Relaxed structures from a DFT study of interstitial Ru in Pb2ZrTiO6 (R3m)

They can include metastable forms and reference structures, such as a clean host or a free molecule. Learned potentials proposed many of the starting structures, and made any amorphous part.

A periodic cell (O36Pb12RuTi6Zr6, charge +6, atomic moments summing to 3.7 μB), relaxed in r2SCAN:
61
Lattice="5.7339 -6.621 -4.7477 -2.867 8.2762 -4.7477 5.7339 6.621 4.7477" pbc="T T T"
O 4.004 2.497 -7.711
Ti 2.911 1.626 -6.197
O 5.619 -1.687 -5.273
O 4.286 0.853 -5.289
O 1.512 5.862 -5.32
O 7.283 5.896 -5.327
O 2.764 3.291 -5.237
O 4.421 5.737 -5.128
Pb 3.066 -1.664 -5.006
Pb 5.832 3.157 -4.963
Pb 0.135 3.297 -4.941
Pb 8.176 8.499 -4.528
Zr 5.84 -0.045 -3.885
Zr 2.922 4.923 -3.86
Zr 8.607 4.859 -3.853
O 6.887 4.229 -2.958
O 3.006 -3.142 -2.898
O 4.192 -0.777 -2.882
O 1.181 4.277 -2.907
O 8.413 6.752 -2.911
O 3.974 9.296 -2.878
O 5.652 1.752 -2.827
O 2.797 6.741 -2.837
O 1.334 9.026 -2.809
O 7.096 9.16 -2.754
Pb 2.413 10.931 -2.797
O 7.252 -0.89 -2.704
Pb 3.037 1.605 -2.679
Pb 5.6 -3.441 -2.554
Pb 5.851 6.506 -2.647
Pb 8.802 1.616 -2.477
O 4.105 3.982 -2.544
Pb 0.104 6.528 -2.528
Ti 3.073 -1.639 -1.607
Ti 0.103 3.305 -1.601
Ti 5.81 3.323 -1.564
Ti 8.435 -1.701 -1.526
Ti 2.835 8.149 -1.5
O 7.345 2.626 -0.679
O 1.618 2.652 -0.654
O 3.001 0.021 -0.6
O 5.699 5.012 -0.596
O 2.633 9.96 -0.591
O 10.269 2.256 -0.456
O 1.393 7.443 -0.533
O 4.26 7.545 -0.52
O 7.204 7.461 -0.542
O 4.305 12.466 -0.546
O 8.704 -0.049 -0.426
Pb 3.063 4.725 -0.305
Pb 5.606 -0.111 -0.194
O 4.56 2.509 -0.212
Zr 5.757 6.718 0.648
Zr 2.7 1.553 0.722
Zr 8.424 1.743 0.851
O 5.764 8.442 1.802
O 3 3.336 1.974
O 4.404 5.773 2.032
O 7.162 5.763 1.987
O 4.162 10.604 2.1
Ru 5.815 4.994 3.097

A periodic cell (O36Pb12RuTi6Zr6, charge +5, atomic moments summing to 2.8 μB), relaxed in r2SCAN:
61
Lattice="5.7339 -6.621 -4.7477 -2.867 8.2762 -4.7477 5.7339 6.621 4.7477" pbc="T T T"
O 4.035 2.6 -7.613
Ti 2.848 1.551 -6.196
O 4.303 0.91 -5.254
O 1.524 5.894 -5.252
O 5.876 -1.648 -5.247
O 2.71 3.304 -5.24
O 4.29 5.844 -5.243
O 7.203 5.803 -5.216
O 4.603 -4.202 -4.972
Pb 0.185 3.165 -4.873
Pb 5.927 3.32 -4.845
Pb 2.655 8.561 -4.516
Zr 5.691 0.104 -4.059
Zr 2.931 4.854 -3.795
Zr 8.704 4.903 -3.791
O 5.938 1.778 -2.861
O 1.27 4.221 -2.857
Pb 5.46 -3.941 -2.835
O 0.203 1.728 -2.777
O 7.038 4.214 -2.833
O 2.769 6.708 -2.796
O 8.528 6.729 -2.807
O 1.416 9.048 -2.757
O 4.066 9.151 -2.847
O 4.404 -0.854 -2.67
O 7.156 -0.872 -2.709
O 7.144 9.076 -2.723
O 4.321 4.024 -2.637
Pb 0.253 6.517 -2.599
Pb 2.73 1.536 -2.461
Pb 8.48 1.599 -2.535
Pb 5.905 6.469 -2.481
Pb 2.774 11.455 -2.449
Ru 5.795 -1.622 -1.588
Ti 2.713 -1.688 -1.508
Ti 8.806 -1.663 -1.513
Ti -0.001 3.316 -1.501
Ti 5.736 3.284 -1.511
Ti 2.94 8.206 -1.394
O 1.642 2.639 -0.572
O 7.355 2.578 -0.578
O 2.864 -0.018 -0.48
O 8.678 -0.012 -0.501
O 5.865 4.932 -0.48
O 1.514 7.413 -0.455
O 7.178 7.428 -0.482
O 4.355 7.507 -0.47
O 2.747 9.906 -0.465
O 4.36 12.378 -0.432
O 4.562 2.329 -0.348
Pb 2.742 4.842 -0.17
Pb 8.456 4.787 -0.147
Zr 8.512 1.575 0.831
Zr 2.777 1.68 0.89
Zr 5.716 6.585 0.89
O 2.95 3.436 1.936
O 8.701 3.387 1.945
O 4.233 5.797 1.998
O 7.32 5.754 1.952
O 4.271 10.57 2.154
Pb 5.664 6.477 4.615

A periodic cell (O36Pb12RuTi6Zr6, charge +3, atomic moments summing to 1 μB), relaxed in r2SCAN:
61
Lattice="5.7339 -6.621 -4.7477 -2.867 8.2762 -4.7477 5.7339 6.621 4.7477" pbc="T T T"
O 4.196 2.423 -7.568
Ru 1.331 4.084 -6.34
Ti 2.945 1.554 -6.249
O 7.067 5.648 -5.305
O 4.251 5.773 -5.298
O 5.605 -1.701 -5.219
O 4.238 0.762 -5.233
O 2.786 3.219 -5.197
O 1.311 5.776 -5.195
Pb 5.74 3.465 -4.865
Pb 3.044 -1.624 -4.827
Zr 5.76 0.064 -3.886
Zr 2.868 4.948 -3.869
Zr 8.558 5.051 -3.896
O 4.339 4.035 -2.875
O 7.074 4.024 -2.857
O 4.184 8.985 -2.916
Pb 6.233 -3.03 -2.754
O 7.138 -0.969 -2.793
O 4.184 -0.882 -2.831
O 5.596 1.708 -2.762
O 2.782 6.698 -2.817
O 8.513 6.741 -2.836
O 7.133 9.06 -2.789
O 1.35 4.147 -2.676
O 1.513 9.134 -2.722
Pb 3.058 1.746 -2.551
Pb 8.654 1.789 -2.538
Pb 0.139 6.434 -2.509
Pb 5.782 6.757 -2.439
Ti 2.812 8.241 -1.562
Ti 8.712 -1.622 -1.546
Ti 2.801 -1.548 -1.509
Ti 0.043 3.297 -1.47
Ti 5.748 3.329 -1.529
O 9.936 2.473 -0.605
O 5.583 4.969 -0.559
O 8.515 -0.051 -0.55
O 2.813 0.01 -0.509
O 7.062 2.473 -0.512
O 4.179 2.578 -0.545
O 1.44 7.442 -0.514
O 7.177 7.35 -0.543
O 4.344 7.547 -0.521
O 3.027 9.924 -0.521
O 4.21 12.515 -0.53
O 1.276 2.436 -0.399
Pb 5.877 -0.141 -0.184
Pb 3.084 4.896 -0.211
Pb 0.126 0.123 -0.06
Pb 5.317 9.687 0.043
Zr 8.515 1.612 0.717
Zr 2.943 1.583 0.879
Zr 5.803 6.56 0.858
O 2.715 3.402 1.866
O 4.198 5.704 1.906
O 7.225 5.674 1.924
O 5.619 8.375 1.863
O 4.333 10.688 1.853
O 8.526 3.308 1.976
Pb 5.878 3.24 2.282

A periodic cell (O36Pb12RuTi6Zr6, charge +3, atomic moments summing to 2.8 μB), relaxed in r2SCAN:
61
Lattice="5.7339 -6.621 -4.7477 -2.867 8.2762 -4.7477 5.7339 6.621 4.7477" pbc="T T T"
O 4.203 2.402 -7.576
Ru 1.374 4.117 -6.364
Ti 2.962 1.557 -6.244
O 1.333 5.711 -5.263
O 7.091 5.662 -5.302
O 4.281 5.817 -5.257
O 5.621 -1.714 -5.188
O 4.23 0.732 -5.243
O 2.829 3.224 -5.204
Pb 3.098 -1.651 -4.872
Pb 5.782 3.447 -4.878
Zr 5.775 0.068 -3.873
Zr 2.906 4.936 -3.872
Zr 8.562 5.042 -3.866
Pb 6.258 -3.023 -2.974
O 4.211 8.95 -2.877
O 4.179 -0.853 -2.823
O 7.197 -0.89 -2.784
O 5.589 1.749 -2.811
O 4.332 4.059 -2.835
O 7.034 4.078 -2.845
O 2.733 6.687 -2.844
O 8.442 6.764 -2.846
O 1.529 9.099 -2.777
O 1.32 4.136 -2.714
O 7.156 9.17 -2.744
Pb 3.07 1.726 -2.551
Pb 8.697 1.69 -2.505
Pb 0.174 6.471 -2.504
Pb 5.792 6.701 -2.443
Ti 2.765 -1.545 -1.557
Ti 8.671 -1.633 -1.506
Ti 0.049 3.287 -1.51
Ti 5.745 3.325 -1.534
Ti 2.819 8.251 -1.545
O 4.196 2.546 -0.562
O 9.936 2.487 -0.561
O 1.395 7.438 -0.554
O 2.803 -0.01 -0.514
O 8.585 -0.036 -0.521
O 7.053 2.443 -0.526
O 5.593 4.96 -0.544
O 7.139 7.401 -0.546
O 4.265 7.469 -0.491
O 2.914 9.903 -0.509
O 4.222 12.479 -0.521
O 1.289 2.445 -0.402
Pb 3.116 4.939 -0.198
Pb 5.848 -0.146 -0.142
Pb 0.128 0.099 -0.09
Pb 5.28 9.684 0.056
Zr 8.475 1.64 0.72
Zr 2.947 1.583 0.87
Zr 5.795 6.573 0.853
O 2.793 3.392 1.881
O 4.22 5.697 1.921
O 7.206 5.68 1.944
O 5.599 8.335 1.945
O 4.29 10.705 1.939
O 8.532 3.338 1.956
Pb 5.775 3.302 2.306

A periodic cell (O36Pb12RuTi6Zr6, charge +1, atomic moments summing to 0.9 μB), relaxed in r2SCAN:
61
Lattice="5.7339 -6.621 -4.7477 -2.867 8.2762 -4.7477 5.7339 6.621 4.7477" pbc="T T T"
O 4.172 2.39 -7.597
Ti 2.891 1.738 -6.276
Pb 3.336 -1.385 -5.402
O 5.696 -1.644 -5.332
O 2.742 3.306 -5.277
O 1.468 5.817 -5.294
O 4.317 5.774 -5.284
O 7.154 5.798 -5.276
O 4.212 0.829 -5.234
Pb 0.172 3.327 -4.915
Pb 5.795 3.308 -4.785
Zr 5.821 0.018 -3.884
Zr 2.924 4.976 -3.902
Zr 8.648 4.97 -3.94
O 4.307 -0.915 -2.855
O 7.045 4.057 -2.88
O 1.265 4.158 -2.9
O 7.192 8.953 -2.877
O 1.511 9.12 -2.869
O 7.225 -0.971 -2.835
O 5.646 1.725 -2.833
O 4.322 4.025 -2.84
O 2.721 6.704 -2.829
O 4.249 8.96 -2.828
O 8.474 6.623 -2.739
Pb 0.255 6.615 -2.567
Pb 5.645 -3.059 -2.508
Pb 3.102 1.609 -2.525
Pb 8.831 1.748 -2.538
Pb 5.917 6.761 -2.529
Pb 2.435 11.337 -2.435
Ti 0.08 3.267 -1.55
Ti 2.839 -1.66 -1.5
Ti 8.573 -1.598 -1.502
Ti 5.745 3.321 -1.549
Ti 2.948 8.228 -1.495
O 1.434 2.503 -0.551
O 4.293 2.492 -0.553
O 1.402 7.479 -0.56
O 2.986 0.016 -0.547
O 8.648 -0.035 -0.514
O 7.127 2.403 -0.546
O 10.088 2.415 -0.528
O 5.648 4.974 -0.528
O 4.234 7.423 -0.476
O 7.084 7.528 -0.549
O 2.807 9.906 -0.529
O 4.386 12.48 -0.378
Pb 5.656 0.051 -0.074
Pb 3.011 4.934 -0.061
Ru 7.137 4.108 0.727
Zr 2.771 1.615 0.818
Zr 8.583 1.672 0.844
Zr 5.782 6.627 0.86
O 2.97 3.376 1.881
O 4.192 5.806 1.905
O 5.655 8.398 1.89
O 8.632 3.341 2.043
O 7.243 5.789 2.031
O 4.228 10.669 2.035
Pb 5.625 6.611 4.634

A periodic cell (O36Pb12RuTi6Zr6), relaxed in r2SCAN:
61
Lattice="5.7339 -6.621 -4.7477 -2.867 8.2762 -4.7477 5.7339 6.621 4.7477" pbc="T T T"
O 4.31 2.435 -7.597
Ti 2.851 1.655 -6.251
O 5.638 -1.605 -5.317
O 4.377 0.906 -5.277
O 2.996 3.334 -5.298
O 7.163 5.735 -5.29
O 1.474 5.771 -5.343
O 4.33 5.785 -5.259
Pb 3.003 -1.664 -4.86
Pb 5.644 3.334 -4.815
Ru 7.156 7.435 -4.018
Zr 5.786 0.011 -3.877
Zr 2.775 4.947 -3.921
Zr 8.585 4.999 -3.888
O 4.171 -0.852 -2.91
O 1.295 4.048 -2.882
O 2.886 6.709 -2.873
O 7.214 -0.957 -2.846
O 5.625 1.729 -2.806
O 7.078 4.048 -2.828
O 4.316 4.062 -2.849
O 1.501 9.003 -2.809
O 4.201 9.106 -2.842
O 8.662 6.672 -2.701
O 7.262 9.104 -2.699
Pb 5.946 -3.345 -2.48
Pb 3.11 1.751 -2.517
Pb 8.836 1.761 -2.526
Pb -0.061 6.859 -2.481
Pb 5.325 6.366 -2.429
Ti 2.964 -1.671 -1.523
Ti 8.641 -1.643 -1.513
Ti 5.846 3.271 -1.474
Ti 0.038 3.419 -1.51
Ti 2.855 8.338 -1.476
Pb 0.461 0.276 -0.65
O 2.983 -0.026 -0.538
O 8.535 0.02 -0.529
O 4.326 2.488 -0.53
O 7.159 2.465 -0.49
O 10.031 2.542 -0.526
O 1.441 2.625 -0.489
O 1.464 7.449 -0.517
O 4.286 7.513 -0.471
O 2.925 9.929 -0.518
O 4.374 12.377 -0.521
O 5.74 4.894 -0.449
O 7.27 7.508 -0.378
Pb 5.642 9.916 -0.095
Pb 5.807 0.004 -0.033
Pb 2.929 4.981 -0.022
Zr 5.797 6.619 0.797
Zr 8.668 1.637 0.867
Zr 2.951 1.69 0.88
O 2.841 3.403 1.928
O 8.528 3.42 1.874
O 4.205 5.771 1.904
O 4.319 10.62 1.883
O 7.153 5.699 2.003
O 5.614 8.314 1.973
Pb 5.992 3.388 2.23

A periodic cell (O36Pb12RuTi6Zr6, charge +2), relaxed in r2SCAN:
61
Lattice="5.7339 -6.621 -4.7477 -2.867 8.2762 -4.7477 5.7339 6.621 4.7477" pbc="T T T"
O 4.188 2.387 -7.576
Ti 2.877 1.741 -6.281
Pb 3.334 -1.377 -5.362
O 5.591 -1.636 -5.332
O 4.344 5.742 -5.292
O 1.476 5.794 -5.31
O 7.201 5.776 -5.339
O 4.167 0.739 -5.231
O 2.755 3.276 -5.239
O -1.32 5.85 -5.092
Pb 0.183 3.328 -4.937
Pb 5.789 3.339 -4.806
Zr 5.829 0.022 -3.884
Zr 2.923 4.985 -3.904
Zr 8.649 4.975 -3.927
O 7.222 -1.012 -2.852
O 7.021 4.058 -2.905
O 1.241 4.193 -2.885
O 2.713 6.732 -2.852
O 7.209 8.939 -2.87
O 1.557 9.193 -2.879
O 4.303 -0.915 -2.848
O 5.632 1.725 -2.846
O 4.309 4.037 -2.822
O 4.27 8.953 -2.828
O 8.474 6.583 -2.681
Pb 0.234 6.595 -2.584
Pb 5.645 -3.048 -2.523
Pb 3.114 1.606 -2.543
Pb 8.817 1.748 -2.524
Pb 5.905 6.752 -2.517
Pb 2.455 11.333 -2.43
Ti 0.078 3.257 -1.56
Ti 5.73 3.318 -1.567
Ti 2.849 -1.66 -1.48
Ti 8.577 -1.599 -1.512
Ti 2.943 8.222 -1.512
O 4.302 2.482 -0.57
O 1.393 7.483 -0.572
O 2.8 9.954 -0.593
O 8.648 -0.059 -0.5
O 2.985 0.01 -0.526
O 7.133 2.414 -0.544
O 10.104 2.363 -0.52
O 1.431 2.544 -0.524
O 5.654 4.967 -0.516
O 4.223 7.434 -0.479
O 7.06 7.542 -0.545
Pb 5.674 0.075 -0.084
Pb 3.033 4.937 -0.069
Ru 7.135 4.107 0.737
Zr 2.773 1.615 0.809
Zr 8.593 1.659 0.849
Zr 5.777 6.643 0.866
O 3.065 3.379 1.876
O 4.184 5.847 1.907
O 5.658 8.419 1.892
O 8.618 3.341 2.038
O 7.232 5.775 2.039
O 4.177 10.668 2.097
Pb 5.626 6.64 4.612

A periodic cell (O36Pb12RuTi6Zr6, charge +2, atomic moments summing to 1.9 μB), relaxed in r2SCAN:
61
Lattice="5.7339 -6.621 -4.7477 -2.867 8.2762 -4.7477 5.7339 6.621 4.7477" pbc="T T T"
O 4.157 2.402 -7.604
Ti 2.897 1.744 -6.272
Pb 3.365 -1.359 -5.467
O 5.683 -1.647 -5.319
O 2.737 3.303 -5.269
O 1.463 5.809 -5.286
O 4.306 5.772 -5.288
O 7.144 5.791 -5.272
O 4.227 0.828 -5.239
Pb 0.183 3.311 -4.92
Pb 5.81 3.304 -4.802
Zr 8.658 4.976 -3.954
Zr 5.815 0.019 -3.873
Zr 2.925 4.974 -3.901
O 7.027 4.086 -2.868
O 1.259 4.165 -2.895
O 7.196 8.934 -2.87
O 1.49 9.111 -2.856
O 7.226 -0.987 -2.843
O 4.305 -0.884 -2.818
O 5.664 1.737 -2.836
O 4.308 4.013 -2.828
O 2.735 6.716 -2.842
O 4.231 8.997 -2.829
O 8.491 6.61 -2.72
Pb 0.272 6.637 -2.57
Pb 5.684 -3.062 -2.525
Pb 3.107 1.586 -2.529
Pb 8.835 1.752 -2.534
Pb 5.946 6.728 -2.541
Pb 2.395 11.316 -2.403
Ti 0.091 3.276 -1.556
Ti 5.708 3.336 -1.586
Ti 2.885 -1.676 -1.463
Ti 8.568 -1.592 -1.496
Ti 2.945 8.224 -1.499
O 2.923 0.006 -0.554
O 1.415 7.458 -0.557
O 8.609 -0.033 -0.506
O 10.101 2.381 -0.524
O 1.438 2.518 -0.548
O 4.312 2.464 -0.549
O 7.134 2.485 -0.503
O 5.634 4.972 -0.53
O 4.239 7.442 -0.474
O 7.091 7.518 -0.542
O 2.774 9.904 -0.521
O 4.388 12.461 -0.392
Pb 5.694 0.06 -0.065
Pb 2.978 4.945 -0.05
Ru 7.136 4.113 0.724
Zr 2.773 1.616 0.81
Zr 5.753 6.646 0.842
Zr 8.614 1.655 0.863
O 2.963 3.37 1.887
O 4.194 5.815 1.918
O 5.658 8.397 1.891
O 8.636 3.352 2.019
O 7.235 5.693 1.962
O 4.214 10.669 2.054
Pb 5.651 6.653 4.615

A periodic cell (O36Pb12RuTi6Zr6, charge +4, atomic moments summing to 1.9 μB), relaxed in r2SCAN:
61
Lattice="5.7339 -6.621 -4.7477 -2.867 8.2762 -4.7477 5.7339 6.621 4.7477" pbc="T T T"
O 4.053 2.593 -7.592
Ti 2.865 1.552 -6.188
O 5.872 -1.645 -5.257
O 4.293 0.888 -5.231
O 2.725 3.287 -5.224
O 4.297 5.843 -5.243
O 7.189 5.807 -5.214
O 1.432 5.856 -5.201
O 4.588 -4.184 -4.98
Pb 0.202 3.181 -4.872
Pb 5.913 3.307 -4.841
Pb 2.677 8.552 -4.545
Zr 5.716 0.073 -4.037
Zr 2.915 4.872 -3.811
Zr 8.694 4.894 -3.792
O 5.926 1.786 -2.864
Pb 5.485 -3.913 -2.827
O 7.248 -0.82 -2.773
O 0.213 1.732 -2.775
O 1.282 4.214 -2.844
O 7.035 4.216 -2.832
O 2.782 6.706 -2.779
O 8.521 6.731 -2.814
O 1.434 9.042 -2.785
O 4.081 9.141 -2.844
O 4.4 -0.854 -2.661
O 4.334 4.041 -2.663
O 7.161 9.104 -2.723
Pb 0.262 6.509 -2.608
Pb 2.732 1.516 -2.459
Pb 8.44 1.535 -2.527
Pb 5.903 6.464 -2.483
Pb 2.759 11.464 -2.446
Ru 5.796 -1.627 -1.587
Ti 2.745 -1.713 -1.472
Ti 8.784 -1.659 -1.527
Ti -0.01 3.308 -1.504
Ti 5.718 3.287 -1.518
Ti 2.946 8.205 -1.403
O 1.626 2.644 -0.55
O 7.334 2.562 -0.576
O 2.838 0 -0.49
O 8.694 -0.007 -0.493
O 5.866 4.935 -0.483
O 1.49 7.444 -0.476
O 7.17 7.434 -0.494
O 4.343 7.506 -0.454
O 2.741 9.918 -0.482
O 4.547 2.333 -0.366
O 4.325 12.393 -0.443
Pb 2.716 4.847 -0.136
Pb 8.448 4.788 -0.125
Zr 8.517 1.587 0.837
Zr 2.778 1.664 0.881
Zr 5.735 6.583 0.895
O 2.976 3.423 1.938
O 8.675 3.394 1.931
O 7.343 5.769 1.939
O 4.273 5.783 2.02
O 4.297 10.594 2.129
Pb 5.651 6.463 4.616

A periodic cell (O36Pb12RuTi6Zr6), relaxed in r2SCAN:
61
Lattice="5.7339 -6.621 -4.7477 -2.867 8.2762 -4.7477 5.7339 6.621 4.7477" pbc="T T T"
O 4.144 2.41 -7.624
Ti 2.904 1.746 -6.273
Pb 3.308 -1.383 -5.408
O 5.829 -1.685 -5.303
O 2.715 3.346 -5.32
O 1.47 5.848 -5.282
O 4.301 5.785 -5.289
O 4.267 0.967 -5.223
O 7.126 5.845 -5.214
Pb 0.158 3.298 -4.894
Pb 5.803 3.286 -4.786
Zr 5.805 0.014 -3.882
Zr 2.922 4.971 -3.9
Zr 8.653 4.972 -3.95
O 4.324 3.997 -2.859
O 1.279 4.124 -2.92
O 7.058 4.083 -2.856
O 1.46 9.04 -2.866
O 7.166 8.959 -2.88
O 4.296 -0.891 -2.848
O 7.226 -0.932 -2.823
O 5.689 1.73 -2.835
O 2.737 6.679 -2.812
O 8.475 6.655 -2.768
O 4.212 8.991 -2.823
Pb 8.836 1.764 -2.555
Pb 5.662 -3.078 -2.492
Pb 3.087 1.609 -2.511
Pb 0.258 6.643 -2.55
Pb 5.947 6.753 -2.548
Pb 2.449 11.339 -2.445
Ti 2.837 -1.663 -1.509
Ti 8.58 -1.593 -1.489
Ti 0.085 3.281 -1.542
Ti 5.76 3.323 -1.541
Ti 2.953 8.23 -1.481
O 2.963 0.008 -0.555
O 7.13 2.4 -0.555
O 1.45 2.455 -0.593
O 1.415 7.463 -0.552
O 8.626 -0.019 -0.515
O 10.095 2.421 -0.53
O 4.301 2.463 -0.544
O 5.636 4.971 -0.536
O 4.249 7.412 -0.485
O 7.114 7.512 -0.546
O 2.833 9.85 -0.45
O 4.372 12.461 -0.401
Pb 5.638 0.031 -0.077
Pb 11.348 0.002 -0.114
Pb 2.952 4.946 -0.047
Ru 7.126 4.102 0.714
Zr 2.774 1.622 0.818
Zr 8.568 1.687 0.84
Zr 5.782 6.602 0.852
O 2.888 3.387 1.864
O 4.197 5.78 1.917
O 5.655 8.378 1.872
O 8.641 3.353 2.032
O 7.244 5.779 2.025
O 4.253 10.66 2.015

A periodic cell (O36Pb12RuTi6Zr6, charge +3, atomic moments summing to 1 μB), relaxed in r2SCAN:
61
Lattice="5.7339 -6.621 -4.7477 -2.867 8.2762 -4.7477 5.7339 6.621 4.7477" pbc="T T T"
O 4.185 2.384 -7.581
Ti 2.886 1.741 -6.269
Pb 3.353 -1.373 -5.412
O 5.595 -1.632 -5.328
O 1.472 5.783 -5.304
O 4.333 5.755 -5.292
O 7.196 5.782 -5.338
O 4.175 0.738 -5.225
O 2.759 3.277 -5.238
O -1.329 5.859 -5.103
Pb 0.189 3.323 -4.931
Pb 5.806 3.321 -4.827
Zr 5.822 0.022 -3.874
Zr 2.923 4.981 -3.903
Zr 8.653 4.971 -3.934
O 7.225 -1.02 -2.859
O 7.014 4.066 -2.899
O 1.245 4.187 -2.882
O 2.717 6.739 -2.859
O 7.217 8.926 -2.866
O 1.55 9.193 -2.874
O 4.302 -0.909 -2.831
O 5.637 1.732 -2.837
O 4.302 4.032 -2.816
O 4.261 8.974 -2.834
O 8.483 6.571 -2.669
Pb 0.239 6.606 -2.574
Pb 5.679 -3.054 -2.539
Pb 3.112 1.595 -2.545
Pb 8.827 1.738 -2.517
Pb 5.922 6.731 -2.524
Pb 2.418 11.321 -2.41
Ti 0.083 3.262 -1.557
Ti 5.692 3.335 -1.601
Ti 8.569 -1.592 -1.509
Ti 2.938 8.219 -1.52
Ti 2.895 -1.676 -1.444
O 4.307 2.478 -0.568
O 1.397 7.485 -0.567
O 2.785 9.958 -0.597
O 2.946 0.01 -0.545
O 8.623 -0.039 -0.511
O 10.1 2.376 -0.513
O 7.131 2.5 -0.488
O 1.432 2.554 -0.515
O 5.651 4.97 -0.523
O 4.226 7.445 -0.48
O 7.068 7.535 -0.537
Pb 5.708 0.077 -0.071
Pb 3.006 4.933 -0.068
Ru 7.125 4.111 0.741
Zr 2.773 1.612 0.803
Zr 5.741 6.665 0.841
Zr 8.63 1.643 0.869
O 3.058 3.374 1.884
O 4.188 5.846 1.91
O 5.652 8.412 1.902
O 8.603 3.348 2.025
O 7.227 5.679 1.963
O 4.18 10.677 2.104
Pb 5.657 6.632 4.614

A periodic cell (O78Pb26RuTi13Zr13, charge +2), relaxed in r2SCAN:
131
Lattice="11.4679 -3.3105 4.7477 8.6009 1.6552 -9.4954 2.867 8.2762 9.4954" pbc="T T T"
O 10.016 2.433 -7.613
Ti 8.643 1.658 -6.247
O 7.188 0.847 -5.324
O 10.051 0.827 -5.314
O 15.775 0.845 -5.291
O 12.894 0.924 -5.338
O 8.636 3.306 -5.315
Pb 11.508 3.282 -4.823
Zr 11.516 -0.018 -3.894
Zr 17.257 0.016 -3.882
Zr 8.608 4.967 -3.937
O 13.016 -0.866 -2.874
O 15.72 -0.83 -2.857
O 18.792 -0.827 -2.887
O 5.735 1.737 -2.88
O 11.435 1.779 -2.899
O 17.257 1.763 -2.872
O 7.07 4.081 -2.909
O 12.776 4.127 -2.916
O 10.005 4.08 -2.747
Pb 14.498 1.568 -2.454
Pb 8.761 1.679 -2.49
Pb 11.747 6.713 -2.545
Ti 5.733 3.301 -1.589
Ti 14.395 -1.668 -1.493
Ti 11.567 3.252 -1.545
Ti 17.231 3.333 -1.508
Pb 9.125 5.258 -0.679
O 2.935 -0.009 -0.57
O 8.665 -0.023 -0.568
O 14.368 0.003 -0.573
O 7.16 2.41 -0.567
O 10.107 2.426 -0.572
O 4.314 2.474 -0.632
O 12.956 2.499 -0.583
O 15.828 2.455 -0.562
O 18.698 2.512 -0.606
O 11.39 4.966 -0.583
O 17.206 4.96 -0.556
O 10.001 7.361 -0.562
O 12.932 7.453 -0.584
Pb 11.528 0.001 -0.053
Pb 17.233 -0.028 -0.079
Pb 5.809 0.082 -0.07
Pb 14.464 4.989 -0.048
Ru 7.164 4.12 0.676
Zr 2.865 1.643 0.806
Zr 8.667 1.669 0.846
Zr 14.375 1.682 0.877
Zr 11.546 6.654 0.897
O 4.514 0.941 1.824
O 3.073 3.405 1.847
O 11.464 -1.57 1.883
O 7.196 0.666 1.853
O 10.141 0.736 1.869
O 15.846 0.725 1.864
O 12.856 0.753 1.863
O 14.39 3.418 1.885
O 10.043 5.746 1.894
O 13.034 5.738 1.876
O 15.734 5.748 1.852
O 18.736 5.695 1.86
O 11.474 8.407 1.862
O 20.027 3.298 2.009
O 8.651 3.376 1.978
O 7.27 5.777 1.976
Pb 14.393 -1.585 2.248
Pb 8.769 -1.471 2.248
Pb 17.333 3.424 2.259
Pb 11.483 3.482 2.276
Pb 8.712 8.221 2.293
Pb 14.395 8.257 2.308
Pb 5.4 3.131 2.367
Ti 5.804 -0.051 3.218
Ti 11.527 0.061 3.236
Ti 8.629 4.966 3.246
Ti 14.399 4.96 3.241
Ti 20.082 5.058 3.217
O 5.746 1.71 4.105
O 4.373 4.138 4.11
O 14.397 6.658 4.149
O 10.06 -0.799 4.163
O 12.926 -0.821 4.183
O 11.482 1.669 4.168
O 17.156 1.669 4.178
O 12.969 4.142 4.191
O 10.118 4.169 4.178
O 15.822 4.192 4.182
O 18.631 4.214 4.179
O 8.675 6.649 4.164
O 20.141 6.625 4.199
O 7.28 4.185 4.314
Pb 11.503 -3.26 4.704
Pb 8.671 1.713 4.676
Pb 14.419 1.699 4.688
Pb 5.824 6.591 4.672
Pb 11.491 6.607 4.702
Pb 17.267 6.599 4.72
Zr 5.808 3.295 5.62
Zr 11.518 3.318 5.607
Zr 17.243 3.336 5.611
Zr 8.652 8.263 5.617
O 12.975 2.327 6.632
O 7.247 2.382 6.647
O 9.954 2.476 6.599
O 15.651 2.554 6.596
O 5.664 5.039 6.621
O 11.513 5.048 6.63
O 17.236 5.091 6.623
O 7.123 7.334 6.599
O 4.406 7.372 6.625
O 10.147 7.359 6.63
O 12.861 7.405 6.628
Pb 11.44 0.023 7.019
Pb 8.715 4.992 7.021
Pb 14.445 5.002 7.039
Ti 14.316 1.703 7.977
Ti 5.811 6.64 7.989
Ti 11.532 6.632 7.987
O 12.97 0.789 8.936
O 14.348 3.29 8.943
O 12.919 5.745 8.934
O 7.195 5.757 8.91
O 10.089 5.755 8.93
O 15.79 5.794 8.92
O 18.659 5.784 8.939
Pb 11.531 3.423 9.415
Zr 8.645 5.01 10.351
Zr 14.384 4.976 10.375
O 12.838 4.045 11.355
O 8.523 6.744 11.383
